Relaxed structures: W5Mo7

Biaxial strain was applied to W5Mo7 in the (001) plane. Positive strain is tensile. Indices refer to the conventional cell of the ordered crystal (P2/m). On the cubic axes of the simpler crystal in which Mo and W aren't told apart, (001) is of the type {211}. The atoms and the rest of the lattice relaxed, so that the only stress is the imposed one.

W5Mo7 (P2/m), relaxed in PBEsol (VASP):
{"group": "P2/m", "cell": {"a": 5.441, "b": 4.448, "c": 7.691, "beta": 90.02}, "sites": [["Mo", "1h", 0.5, 0.5, 0.5], ["Mo", "2m", 0.1668, 0, 0.6664], ["Mo", "2m", 0.3332, 0, 0.3339], ["Mo", "2n", 0.3326, 0.5, 0.8327], ["W", "1a", 0, 0, 0], ["W", "1d", 0.5, 0, 0], ["W", "1f", 0, 0.5, 0.5], ["W", "2n", 0.1682, 0.5, 0.1668]]}

W5Mo7 (P2/m), -2% biaxial strain in the (001) plane, relaxed in r2SCAN (VASP):
{"group": "P2/m", "cell": {"a": 5.363, "b": 4.389, "c": 7.886, "beta": 90.26}, "sites": [["Mo", "1h", 0.5, 0.5, 0.5], ["Mo", "2m", 0.1666, 0, 0.6664], ["Mo", "2m", 0.3332, 0, 0.334], ["Mo", "2n", 0.3321, 0.5, 0.8329], ["W", "1a", 0, 0, 0], ["W", "1d", 0.5, 0, 0], ["W", "1f", 0, 0.5, 0.5], ["W", "2n", 0.1684, 0.5, 0.1671]]}

W5Mo7 (P2/m), -2% biaxial strain in the (001) plane, relaxed in PBEsol (VASP):
{"group": "P2/m", "cell": {"a": 5.332, "b": 4.359, "c": 7.84, "beta": 90.25}, "sites": [["Mo", "1h", 0.5, 0.5, 0.5], ["Mo", "2m", 0.1667, 0, 0.6663], ["Mo", "2m", 0.3335, 0, 0.3341], ["Mo", "2n", 0.3321, 0.5, 0.8328], ["W", "1a", 0, 0, 0], ["W", "1d", 0.5, 0, 0], ["W", "1f", 0, 0.5, 0.5], ["W", "2n", 0.1686, 0.5, 0.1674]]}

W5Mo7 (P2/m), -1% biaxial strain in the (001) plane, relaxed in r2SCAN (VASP):
{"group": "P2/m", "cell": {"a": 5.418, "b": 4.434, "c": 7.813, "beta": 90.17}, "sites": [["Mo", "1h", 0.5, 0.5, 0.5], ["Mo", "2m", 0.1667, 0, 0.6665], ["Mo", "2m", 0.3331, 0, 0.3339], ["Mo", "2n", 0.3324, 0.5, 0.8329], ["W", "1a", 0, 0, 0], ["W", "1d", 0.5, 0, 0], ["W", "1f", 0, 0.5, 0.5], ["W", "2n", 0.1681, 0.5, 0.1669]]}

W5Mo7 (P2/m), -1% biaxial strain in the (001) plane, relaxed in PBEsol (VASP):
{"group": "P2/m", "cell": {"a": 5.386, "b": 4.403, "c": 7.763, "beta": 90.12}, "sites": [["Mo", "1h", 0.5, 0.5, 0.5], ["Mo", "2m", 0.1667, 0, 0.6664], ["Mo", "2m", 0.3333, 0, 0.3341], ["Mo", "2n", 0.3324, 0.5, 0.8327], ["W", "1a", 0, 0, 0], ["W", "1d", 0.5, 0, 0], ["W", "1f", 0, 0.5, 0.5], ["W", "2n", 0.1683, 0.5, 0.167]]}

W5Mo7 (P2/m), +1% biaxial strain in the (001) plane, relaxed in r2SCAN (VASP):
{"group": "P2/m", "cell": {"a": 5.527, "b": 4.523, "c": 7.677, "beta": 90.07}, "sites": [["Mo", "1h", 0.5, 0.5, 0.5], ["Mo", "2m", 0.1665, 0, 0.3333], ["Mo", "2m", 0.3329, 0, 0.6663], ["Mo", "2n", 0.3328, 0.5, 0.1672], ["W", "1a", 0, 0, 0], ["W", "1d", 0.5, 0, 0], ["W", "1f", 0, 0.5, 0.5], ["W", "2n", 0.1679, 0.5, 0.8337]]}

W5Mo7 (P2/m), +1% biaxial strain in the (001) plane, relaxed in PBEsol (VASP):
{"group": "P2/m", "cell": {"a": 5.495, "b": 4.492, "c": 7.624, "beta": 90.09}, "sites": [["Mo", "1h", 0.5, 0.5, 0.5], ["Mo", "2m", 0.1667, 0, 0.3335], ["Mo", "2m", 0.333, 0, 0.6661], ["Mo", "2n", 0.3329, 0.5, 0.1674], ["W", "1a", 0, 0, 0], ["W", "1d", 0.5, 0, 0], ["W", "1f", 0, 0.5, 0.5], ["W", "2n", 0.168, 0.5, 0.8335]]}

W5Mo7 (P2/m), +2% biaxial strain in the (001) plane, relaxed in r2SCAN (VASP):
{"group": "P2/m", "cell": {"a": 5.582, "b": 4.568, "c": 7.619, "beta": 90.18}, "sites": [["Mo", "1h", 0.5, 0.5, 0.5], ["Mo", "2m", 0.1665, 0, 0.3333], ["Mo", "2m", 0.3328, 0, 0.6663], ["Mo", "2n", 0.333, 0.5, 0.1673], ["W", "1a", 0, 0, 0], ["W", "1d", 0.5, 0, 0], ["W", "1f", 0, 0.5, 0.5], ["W", "2n", 0.1678, 0.5, 0.8338]]}

W5Mo7 (P2/m), +2% biaxial strain in the (001) plane, relaxed in PBEsol (VASP):
{"group": "P2/m", "cell": {"a": 5.55, "b": 4.537, "c": 7.565, "beta": 90.19}, "sites": [["Mo", "1h", 0.5, 0.5, 0.5], ["Mo", "2m", 0.1666, 0, 0.3335], ["Mo", "2m", 0.3329, 0, 0.6661], ["Mo", "2n", 0.3332, 0.5, 0.1675], ["W", "1a", 0, 0, 0], ["W", "1d", 0.5, 0, 0], ["W", "1f", 0, 0.5, 0.5], ["W", "2n", 0.1679, 0.5, 0.8338]]}

W5Mo7 (P2/m), +2% biaxial strain in the (001) plane, other dimensions held, relaxed in r2SCAN (VASP):
{"group": "P2/m", "cell": {"a": 5.582, "b": 4.568, "c": 7.742, "beta": 90.04}, "sites": [["Mo", "1h", 0.5, 0.5, 0.5], ["Mo", "2m", 0.1663, 0, 0.6667], ["Mo", "2m", 0.3329, 0, 0.3335], ["Mo", "2n", 0.3328, 0.5, 0.833], ["W", "1a", 0, 0, 0], ["W", "1d", 0.5, 0, 0], ["W", "1f", 0, 0.5, 0.5], ["W", "2n", 0.1677, 0.5, 0.1663]]}

W5Mo7 (P2/m), +2% biaxial strain in the (001) plane, other dimensions held, relaxed in PBEsol (VASP):
{"group": "P2/m", "cell": {"a": 5.55, "b": 4.537, "c": 7.691, "beta": 90.02}, "sites": [["Mo", "1h", 0.5, 0.5, 0.5], ["Mo", "2m", 0.1665, 0, 0.6665], ["Mo", "2m", 0.333, 0, 0.3337], ["Mo", "2n", 0.3329, 0.5, 0.8328], ["W", "1a", 0, 0, 0], ["W", "1d", 0.5, 0, 0], ["W", "1f", 0, 0.5, 0.5], ["W", "2n", 0.1679, 0.5, 0.1665]]}
